Relaxed structures: Pt2AuAg8

Films of Pt2AuAg8 with (001) faces were cut to different thicknesses. Each has the bulk's composition, and bare surfaces. Indices refer to the conventional cell of the ordered crystal (C2/m). The in-plane lattice was held at the bulk's, and all atoms relaxed.

The (001) surface of Pt2AuAg8 (C2/m), 6.1 Å film, relaxed in r2SCAN:
11
Lattice="4.0866 0 0 -2.0433 7.3447 0 0 0 18.5935" pbc="T T F"
Ag 2.043 5.094 6.591
Pt 2.043 2.385 7.253
Ag 0 6.914 7.507
Ag 0 4.023 8.149
Ag 0 1.184 8.623
Au 2.043 5.75 9.297
Ag 2.043 2.97 9.97
Ag 2.043 0.131 10.444
Ag 0 4.585 11.086
Pt 0 1.77 11.341
Ag 2.043 6.405 12.003

The (001) surface of Pt2AuAg8 (C2/m), 6.1 Å film, relaxed in PBEsol:
11
Lattice="4.0339 0 0 -2.017 7.2657 0 0 0 18.5935" pbc="T T F"
Ag 2.017 5.045 6.609
Pt 2.017 2.357 7.26
Ag 0 6.835 7.533
Ag 0 3.982 8.165
Ag 0 1.174 8.64
Au 2.017 5.688 9.297
Ag 2.017 2.936 9.954
Ag 2.017 0.128 10.429
Ag 0 4.541 11.061
Pt 0 1.753 11.334
Ag 2.017 6.33 11.984

The (001) surface of Pt2AuAg8 (C2/m), 12.2 Å film, relaxed in r2SCAN:
22
Lattice="4.0866 0 0 -2.0433 7.3447 0 0 0 24.7037" pbc="T T F"
Ag 2.043 5.094 6.501
Pt 2.043 2.379 7.24
Ag 0 6.937 7.467
Ag 0 4.05 8.057
Ag 0 1.225 8.677
Au 2.043 5.765 9.224
Ag 2.043 2.927 9.904
Ag 2.043 0.133 10.366
Ag 0 4.616 10.943
Pt 0 1.809 11.576
Ag 2.043 6.373 12.041
Ag 2.043 3.531 12.663
Pt 2.043 0.75 13.127
Ag 0 5.288 13.761
Ag 0 2.426 14.338
Ag 2.043 6.977 14.799
Au 2.043 4.139 15.48
Ag 2.043 1.335 16.027
Ag 0 5.854 16.647
Ag 0 2.967 17.236
Pt 0 0.18 17.464
Ag 2.043 4.81 18.203

The (001) surface of Pt2AuAg8 (C2/m), 12.2 Å film, relaxed in PBEsol:
22
Lattice="4.0339 0 0 -2.017 7.2657 0 0 0 24.7037" pbc="T T F"
Ag 2.017 5.065 6.557
Pt 2.017 2.374 7.275
Ag 0 6.878 7.523
Ag 0 4.028 8.112
Ag 0 1.229 8.713
Au 2.017 5.722 9.258
Ag 2.017 2.915 9.919
Ag 2.017 0.146 10.387
Ag 0 4.579 10.958
Pt 0 1.795 11.574
Ag 2.017 6.304 12.047
Ag 2.017 3.494 12.657
Pt 2.017 0.737 13.13
Ag 0 5.218 13.746
Ag 0 2.386 14.316
Ag 2.017 6.882 14.785
Au 2.017 4.075 15.446
Ag 2.017 1.303 15.991
Ag 0 5.77 16.592
Ag 0 2.919 17.181
Pt 0 0.158 17.429
Ag 2.017 4.733 18.146

The (001) surface of Pt2AuAg8 (C2/m), 18.3 Å film, relaxed in r2SCAN:
33
Lattice="4.0866 0 0 -2.0433 7.3447 0 0 0 30.8139" pbc="T T F"
Ag 2.043 5.109 6.485
Pt 2.043 2.392 7.202
Ag 0 6.949 7.446
Ag 0 4.059 8.034
Ag 0 1.235 8.638
Au 2.043 5.785 9.206
Ag 2.043 2.947 9.859
Ag 2.043 0.155 10.349
Ag 0 4.64 10.917
Pt 0 1.821 11.53
Ag 2.043 6.397 12.033
Ag 2.043 3.547 12.599
Pt 2.043 0.763 13.123
Ag 0 5.314 13.727
Ag 0 2.44 14.262
Ag 2.043 7.005 14.847
Au 2.043 4.154 15.407
Ag 2.043 1.304 15.967
Ag 0 5.868 16.552
Ag 0 2.995 17.087
Pt 0 0.202 17.691
Ag 2.043 4.762 18.215
Ag 2.043 1.912 18.781
Pt 0 6.488 19.284
Ag 0 3.669 19.897
Ag 0 0.809 20.465
Ag 2.043 5.362 20.955
Au 2.043 2.524 21.608
Ag 0 7.074 22.176
Ag 0 4.25 22.78
Ag 0 1.36 23.368
Pt 2.043 5.917 23.612
Ag 2.043 3.2 24.329

The (001) surface of Pt2AuAg8 (C2/m), 18.3 Å film, relaxed in PBEsol:
33
Lattice="4.0339 0 0 -2.017 7.2657 0 0 0 30.8139" pbc="T T F"
Ag 2.017 5.067 6.57
Pt 2.017 2.372 7.269
Ag 0 6.877 7.529
Ag 0 4.025 8.117
Ag 0 1.229 8.705
Au 2.017 5.731 9.267
Ag 2.017 2.927 9.906
Ag 2.017 0.158 10.398
Ag 0 4.6 10.961
Pt 0 1.807 11.559
Ag 2.017 6.33 12.067
Ag 2.017 3.515 12.627
Pt 2.017 0.756 13.15
Ag 0 5.253 13.743
Ag 0 2.417 14.275
Ag 2.017 6.925 14.854
Au 2.017 4.11 15.407
Ag 2.017 1.294 15.96
Ag 0 5.803 16.539
Ag 0 2.966 17.071
Pt 0 0.198 17.664
Ag 2.017 4.704 18.187
Ag 2.017 1.89 18.747
Pt 0 6.413 19.254
Ag 0 3.619 19.853
Ag 0 0.795 20.416
Ag 2.017 5.293 20.908
Au 2.017 2.488 21.547
Ag 0 6.991 22.109
Ag 0 4.194 22.696
Ag 0 1.343 23.284
Pt 2.017 5.847 23.545
Ag 2.017 3.152 24.244
